Relaxed structures: HfMoS2Te2

In HfMoS2Te2, a fraction x of the Mo atoms was replaced by W. Every composition used one cell of 12 atoms with 2 of these sites, and the atoms and the lattice relaxed.

HfMoS2Te2 (Cm), relaxed in rev-vdW-DF2 (VASP):
{"group": "Cm", "cell": {"a": 6.033, "b": 3.497, "c": 13.245, "beta": 90.11}, "sites": [["Hf", "2a", 0.3331, 0, 0.2183], ["Mo", "2a", 0.0007, 0, 0.777], ["S", "2a", 0.3347, 0, 0.8848], ["S", "2a", 0.4992, 0.5, 0.1073], ["Te", "2a", 0.3338, 0, 0.6364], ["Te", "2a", 0.4985, 0.5, 0.3763]]}

HfWS2Te2 (Cm), relaxed in rev-vdW-DF2 (VASP):
{"group": "Cm", "cell": {"a": 6.026, "b": 3.491, "c": 13.279, "beta": 90.08}, "sites": [["Hf", "2a", 0.3332, 0, 0.2183], ["S", "2a", 0.3345, 0, 0.885], ["S", "2a", 0.4993, 0.5, 0.1073], ["Te", "2a", 0.3338, 0, 0.6362], ["Te", "2a", 0.4985, 0.5, 0.3761], ["W", "2a", 0.0007, 0, 0.7771]]}
